Relaxed structures: Cd3Hg3S2Te4

In Cd3Hg3S2Te4, every Cd atom was replaced by Mg or Pb. Each began in the structure of Cd3Hg3S2Te4, and the atoms and the lattice relaxed within its symmetry.

Cd3Hg3S2Te4 (P3m1), relaxed in r2SCAN (VASP):
{"group": "P3m1", "cell": {"a": 4.49, "c": 22.072}, "sites": [["Cd", "1a", 0, 0, 0.1779], ["Cd", "1c", "2/3", "1/3", 0.0011], ["Cd", "1c", "2/3", "1/3", 0.3217], ["Hg", "1a", 0, 0, 0.5001], ["Hg", "1a", 0, 0, 0.8242], ["Hg", "1c", "2/3", "1/3", 0.6768], ["S", "1a", 0, 0, 0.2933], ["S", "1c", "2/3", "1/3", 0.793], ["Te", "1a", 0, 0, 0.6278], ["Te", "1a", 0, 0, 0.9534], ["Te", "1c", "2/3", "1/3", 0.1295], ["Te", "1c", "2/3", "1/3", 0.451]]}

Cd3Hg3S2Te4 (P3m1), relaxed in vdW-DF3-opt1 (Quantum ESPRESSO):
{"group": "P3m1", "cell": {"a": 4.467, "c": 22.04}, "sites": [["Cd", "1a", 0, 0, 0.1781], ["Cd", "1c", "2/3", "1/3", 0.0017], ["Cd", "1c", "2/3", "1/3", 0.321], ["Hg", "1a", 0, 0, 0.5], ["Hg", "1a", 0, 0, 0.8243], ["Hg", "1c", "2/3", "1/3", 0.6777], ["S", "1a", 0, 0, 0.2932], ["S", "1c", "2/3", "1/3", 0.7936], ["Te", "1a", 0, 0, 0.6275], ["Te", "1a", 0, 0, 0.9535], ["Te", "1c", "2/3", "1/3", 0.1295], ["Te", "1c", "2/3", "1/3", 0.45]]}

Mg3Hg3S2Te4 (P3m1), relaxed in PBEsol (VASP):
{"group": "P3m1", "cell": {"a": 4.422, "c": 21.582}, "sites": [["Hg", "1a", 0, 0, 0.4966], ["Hg", "1a", 0, 0, 0.826], ["Hg", "1c", "2/3", "1/3", 0.6765], ["Mg", "1a", 0, 0, 0.1809], ["Mg", "1c", "2/3", "1/3", 0.0036], ["Mg", "1c", "2/3", "1/3", 0.3154], ["S", "1a", 0, 0, 0.2933], ["S", "1c", "2/3", "1/3", 0.7946], ["Te", "1a", 0, 0, 0.6261], ["Te", "1a", 0, 0, 0.9576], ["Te", "1c", "2/3", "1/3", 0.1335], ["Te", "1c", "2/3", "1/3", 0.4458]]}

Pb3Hg3S2Te4 (P3m1), unstable to distortion according to a learned potential, relaxed in PBEsol (VASP):
{"group": "P3m1", "cell": {"a": 4.481, "c": 24.796}, "sites": [["Hg", "1a", 0, 0, 0.5216], ["Hg", "1a", 0, 0, 0.8017], ["Hg", "1c", "2/3", "1/3", 0.6763], ["Pb", "1a", 0, 0, 0.1821], ["Pb", "1c", "2/3", "1/3", 0.3467], ["Pb", "1c", "2/3", "1/3", 0.9843], ["S", "1a", 0, 0, 0.3027], ["S", "1c", "2/3", "1/3", 0.7813], ["Te", "1a", 0, 0, 0.636], ["Te", "1a", 0, 0, 0.9204], ["Te", "1c", "2/3", "1/3", 0.1171], ["Te", "1c", "2/3", "1/3", 0.4798]]}

Pb3Hg3S2Te4 (P3m1), unstable to distortion according to a learned potential, relaxed in vdW-DF3-opt1 (Quantum ESPRESSO):
{"group": "P3m1", "cell": {"a": 4.491, "c": 24.946}, "sites": [["Hg", "1a", 0, 0, 0.5215], ["Hg", "1a", 0, 0, 0.8017], ["Hg", "1c", "2/3", "1/3", 0.6773], ["Pb", "1a", 0, 0, 0.1823], ["Pb", "1c", "2/3", "1/3", 0.3462], ["Pb", "1c", "2/3", "1/3", 0.9849], ["S", "1a", 0, 0, 0.3021], ["S", "1c", "2/3", "1/3", 0.782], ["Te", "1a", 0, 0, 0.6357], ["Te", "1a", 0, 0, 0.9209], ["Te", "1c", "2/3", "1/3", 0.1172], ["Te", "1c", "2/3", "1/3", 0.4784]]}

Pb3Hg3S2Te4 (P3m1), held on the lattice of Cd3Hg3S2Te4, relaxed in r2SCAN (VASP):
{"group": "P3m1", "cell": {"a": 4.49, "c": 22.072}, "sites": [["Hg", "1a", 0, 0, 0.4992], ["Hg", "1a", 0, 0, 0.7945], ["Hg", "1c", "2/3", "1/3", 0.6656], ["Pb", "1a", 0, 0, 0.2061], ["Pb", "1c", "2/3", "1/3", 0.3198], ["Pb", "1c", "2/3", "1/3", 0.9925], ["S", "1a", 0, 0, 0.3447], ["S", "1c", "2/3", "1/3", 0.7827], ["Te", "1a", 0, 0, 0.6262], ["Te", "1a", 0, 0, 0.925], ["Te", "1c", "2/3", "1/3", 0.1345], ["Te", "1c", "2/3", "1/3", 0.4592]]}

Pb3Hg3S2Te4 (P3m1), held on the lattice of Cd3Hg3S2Te4, relaxed in PBEsol (VASP):
{"group": "P3m1", "cell": {"a": 4.447, "c": 21.876}, "sites": [["Hg", "1a", 0, 0, 0.499], ["Hg", "1a", 0, 0, 0.7946], ["Hg", "1c", "2/3", "1/3", 0.6663], ["Pb", "1a", 0, 0, 0.2074], ["Pb", "1c", "2/3", "1/3", 0.3167], ["Pb", "1c", "2/3", "1/3", 0.9934], ["S", "1a", 0, 0, 0.3467], ["S", "1c", "2/3", "1/3", 0.7833], ["Te", "1a", 0, 0, 0.6257], ["Te", "1a", 0, 0, 0.9252], ["Te", "1c", "2/3", "1/3", 0.1345], ["Te", "1c", "2/3", "1/3", 0.4571]]}
